Relaxed structures: YSc2InN

A uniaxial stress strained YSc2InN along [110]. Positive strain is tensile. The atoms and the rest of the lattice relaxed, so that the only stress is the imposed one.

YSc2InN (P4/mmm), relaxed in LDA (Quantum ESPRESSO):
{"group": "P4/mmm", "cell": {"a": 4.414, "c": 4.66}, "sites": [["In", "1c", 0.5, 0.5, 0], ["N", "1b", 0, 0, 0.5], ["Sc", "2e", 0, 0.5, 0.5], ["Y", "1a", 0, 0, 0]]}

YSc2InN (P4/mmm), relaxed in MS-B86bl (VASP):
{"group": "P4/mmm", "cell": {"a": 4.533, "c": 4.757}, "sites": [["In", "1c", 0.5, 0.5, 0], ["N", "1b", 0, 0, 0.5], ["Sc", "2e", 0, 0.5, 0.5], ["Y", "1a", 0, 0, 0]]}

YSc2InN (P4/mmm), relaxed in HSE06 (our DFT code):
{"group": "P4/mmm", "cell": {"a": 4.495, "c": 4.742}, "sites": [["In", "1c", 0.5, 0.5, 0], ["N", "1b", 0, 0, 0.5], ["Sc", "2e", 0, 0.5, 0.5], ["Y", "1a", 0, 0, 0]]}

YSc2InN (P4/mmm), relaxed in HSE12 (our DFT code):
{"group": "P4/mmm", "cell": {"a": 4.491, "c": 4.738}, "sites": [["In", "1c", 0.5, 0.5, 0], ["N", "1b", 0, 0, 0.5], ["Sc", "2e", 0, 0.5, 0.5], ["Y", "1a", 0, 0, 0]]}

YSc2InN (P4/mmm), -0.75% uniaxial strain along [110], relaxed in r2SCAN (our DFT code):
{"group": "Cmmm", "cell": {"a": 6.32, "b": 6.374, "c": 4.756}, "sites": [["In", "2b", 0, 0.5, 0], ["N", "2d", 0, 0, 0.5], ["Sc", "4f", 0.25, 0.25, 0.5], ["Y", "2a", 0, 0, 0]]}

YSc2InN (P4/mmm), -0.75% uniaxial strain along [110], relaxed in PBEsol (our DFT code):
{"group": "Cmmm", "cell": {"a": 6.261, "b": 6.316, "c": 4.71}, "sites": [["In", "2b", 0, 0.5, 0], ["N", "2d", 0, 0, 0.5], ["Sc", "4f", 0.25, 0.25, 0.5], ["Y", "2a", 0, 0, 0]]}

YSc2InN (P4/mmm), -0.75% uniaxial strain along [110], relaxed in LDA (Quantum ESPRESSO):
{"group": "Cmmm", "cell": {"a": 6.196, "b": 6.25, "c": 4.665}, "sites": [["In", "2b", 0, 0.5, 0], ["N", "2d", 0, 0, 0.5], ["Sc", "4f", 0.25, 0.25, 0.5], ["Y", "2a", 0, 0, 0]]}

YSc2InN (P4/mmm), -0.75% uniaxial strain along [110], relaxed in MS-B86bl (VASP):
{"group": "Cmmm", "cell": {"a": 6.363, "b": 6.417, "c": 4.763}, "sites": [["In", "2b", 0, 0.5, 0], ["N", "2d", 0, 0, 0.5], ["Sc", "4f", 0.25, 0.25, 0.5], ["Y", "2a", 0, 0, 0]]}

YSc2InN (P4/mmm), -0.75% uniaxial strain along [110], relaxed in HSE06 (our DFT code):
{"group": "Cmmm", "cell": {"a": 6.31, "b": 6.363, "c": 4.749}, "sites": [["In", "2b", 0, 0.5, 0], ["N", "2d", 0, 0, 0.5], ["Sc", "4f", 0.25, 0.25, 0.5], ["Y", "2a", 0, 0, 0]]}

YSc2InN (P4/mmm), -0.75% uniaxial strain along [110], relaxed in HSE12 (our DFT code):
{"group": "Cmmm", "cell": {"a": 6.303, "b": 6.356, "c": 4.745}, "sites": [["In", "2b", 0, 0.5, 0], ["N", "2d", 0, 0, 0.5], ["Sc", "4f", 0.25, 0.25, 0.5], ["Y", "2a", 0, 0, 0]]}

YSc2InN (P4/mmm), +0.75% uniaxial strain along [110], relaxed in r2SCAN (our DFT code):
{"group": "Cmmm", "cell": {"a": 6.362, "b": 6.416, "c": 4.743}, "sites": [["In", "2b", 0, 0.5, 0], ["N", "2d", 0, 0, 0.5], ["Sc", "4f", 0.25, 0.25, 0.5], ["Y", "2a", 0, 0, 0]]}

YSc2InN (P4/mmm), +0.75% uniaxial strain along [110], relaxed in PBEsol (our DFT code):
{"group": "Cmmm", "cell": {"a": 6.302, "b": 6.356, "c": 4.699}, "sites": [["In", "2b", 0, 0.5, 0], ["N", "2d", 0, 0, 0.5], ["Sc", "4f", 0.25, 0.25, 0.5], ["Y", "2a", 0, 0, 0]]}

YSc2InN (P4/mmm), +0.75% uniaxial strain along [110], relaxed in LDA (Quantum ESPRESSO):
{"group": "Cmmm", "cell": {"a": 6.234, "b": 6.289, "c": 4.654}, "sites": [["In", "2b", 0, 0.5, 0], ["N", "2d", 0, 0, 0.5], ["Sc", "4f", 0.25, 0.25, 0.5], ["Y", "2a", 0, 0, 0]]}

YSc2InN (P4/mmm), +0.75% uniaxial strain along [110], relaxed in MS-B86bl (VASP):
{"group": "Cmmm", "cell": {"a": 6.405, "b": 6.459, "c": 4.751}, "sites": [["In", "2b", 0, 0.5, 0], ["N", "2d", 0, 0, 0.5], ["Sc", "4f", 0.25, 0.25, 0.5], ["Y", "2a", 0, 0, 0]]}

YSc2InN (P4/mmm), +0.75% uniaxial strain along [110], relaxed in HSE06 (our DFT code):
{"group": "Cmmm", "cell": {"a": 6.353, "b": 6.405, "c": 4.736}, "sites": [["In", "2b", 0, 0.5, 0], ["N", "2d", 0, 0, 0.5], ["Sc", "4f", 0.25, 0.25, 0.5], ["Y", "2a", 0, 0, 0]]}

YSc2InN (P4/mmm), +0.75% uniaxial strain along [110], relaxed in HSE12 (our DFT code):
{"group": "Cmmm", "cell": {"a": 6.347, "b": 6.399, "c": 4.732}, "sites": [["In", "2b", 0, 0.5, 0], ["N", "2d", 0, 0, 0.5], ["Sc", "4f", 0.25, 0.25, 0.5], ["Y", "2a", 0, 0, 0]]}

YSc2InN (P4/mmm), +1.5% uniaxial strain along [110], relaxed in r2SCAN (our DFT code):
{"group": "Cmmm", "cell": {"a": 6.357, "b": 6.464, "c": 4.737}, "sites": [["In", "2b", 0, 0.5, 0], ["N", "2d", 0, 0, 0.5], ["Sc", "4f", 0.25, 0.25, 0.5], ["Y", "2a", 0, 0, 0]]}

YSc2InN (P4/mmm), +1.5% uniaxial strain along [110], relaxed in PBEsol (our DFT code):
{"group": "Cmmm", "cell": {"a": 6.295, "b": 6.403, "c": 4.693}, "sites": [["In", "2b", 0, 0.5, 0], ["N", "2d", 0, 0, 0.5], ["Sc", "4f", 0.25, 0.25, 0.5], ["Y", "2a", 0, 0, 0]]}

YSc2InN (P4/mmm), +1.5% uniaxial strain along [110], relaxed in LDA (Quantum ESPRESSO):
{"group": "Cmmm", "cell": {"a": 6.227, "b": 6.336, "c": 4.649}, "sites": [["In", "2b", 0, 0.5, 0], ["N", "2d", 0, 0, 0.5], ["Sc", "4f", 0.25, 0.25, 0.5], ["Y", "2a", 0, 0, 0]]}

YSc2InN (P4/mmm), +1.5% uniaxial strain along [110], relaxed in MS-B86bl (VASP):
{"group": "Cmmm", "cell": {"a": 6.399, "b": 6.507, "c": 4.745}, "sites": [["In", "2b", 0, 0.5, 0], ["N", "2d", 0, 0, 0.5], ["Sc", "4f", 0.25, 0.25, 0.5], ["Y", "2a", 0, 0, 0]]}

YSc2InN (P4/mmm), +1.5% uniaxial strain along [110], relaxed in HSE06 (our DFT code):
{"group": "Cmmm", "cell": {"a": 6.348, "b": 6.453, "c": 4.729}, "sites": [["In", "2b", 0, 0.5, 0], ["N", "2d", 0, 0, 0.5], ["Sc", "4f", 0.25, 0.25, 0.5], ["Y", "2a", 0, 0, 0]]}

YSc2InN (P4/mmm), +1.5% uniaxial strain along [110], relaxed in HSE12 (our DFT code):
{"group": "Cmmm", "cell": {"a": 6.342, "b": 6.446, "c": 4.725}, "sites": [["In", "2b", 0, 0.5, 0], ["N", "2d", 0, 0, 0.5], ["Sc", "4f", 0.25, 0.25, 0.5], ["Y", "2a", 0, 0, 0]]}

YSc2InN (P4/mmm), +1.5% uniaxial strain along [110], other dimensions held, relaxed in r2SCAN (our DFT code):
{"group": "Cmmm", "cell": {"a": 6.368, "b": 6.464, "c": 4.749}, "sites": [["In", "2b", 0, 0.5, 0], ["N", "2d", 0, 0, 0.5], ["Sc", "4f", 0.25, 0.25, 0.5], ["Y", "2a", 0, 0, 0]]}

YSc2InN (P4/mmm), +1.5% uniaxial strain along [110], other dimensions held, relaxed in PBEsol (our DFT code):
{"group": "Cmmm", "cell": {"a": 6.308, "b": 6.403, "c": 4.705}, "sites": [["In", "2b", 0, 0.5, 0], ["N", "2d", 0, 0, 0.5], ["Sc", "4f", 0.25, 0.25, 0.5], ["Y", "2a", 0, 0, 0]]}

YSc2InN (P4/mmm), +1.5% uniaxial strain along [110], other dimensions held, relaxed in LDA (Quantum ESPRESSO):
{"group": "Cmmm", "cell": {"a": 6.242, "b": 6.336, "c": 4.66}, "sites": [["In", "2b", 0, 0.5, 0], ["N", "2d", 0, 0, 0.5], ["Sc", "4f", 0.25, 0.25, 0.5], ["Y", "2a", 0, 0, 0]]}

YSc2InN (P4/mmm), +1.5% uniaxial strain along [110], other dimensions held, relaxed in MS-B86bl (VASP):
{"group": "Cmmm", "cell": {"a": 6.411, "b": 6.507, "c": 4.757}, "sites": [["In", "2b", 0, 0.5, 0], ["N", "2d", 0, 0, 0.5], ["Sc", "4f", 0.25, 0.25, 0.5], ["Y", "2a", 0, 0, 0]]}

YSc2InN (P4/mmm), +1.5% uniaxial strain along [110], other dimensions held, relaxed in HSE06 (our DFT code):
{"group": "Cmmm", "cell": {"a": 6.357, "b": 6.453, "c": 4.742}, "sites": [["In", "2b", 0, 0.5, 0], ["N", "2d", 0, 0, 0.5], ["Sc", "4f", 0.25, 0.25, 0.5], ["Y", "2a", 0, 0, 0]]}

YSc2InN (P4/mmm), +1.5% uniaxial strain along [110], other dimensions held, relaxed in HSE12 (our DFT code):
{"group": "Cmmm", "cell": {"a": 6.351, "b": 6.446, "c": 4.738}, "sites": [["In", "2b", 0, 0.5, 0], ["N", "2d", 0, 0, 0.5], ["Sc", "4f", 0.25, 0.25, 0.5], ["Y", "2a", 0, 0, 0]]}
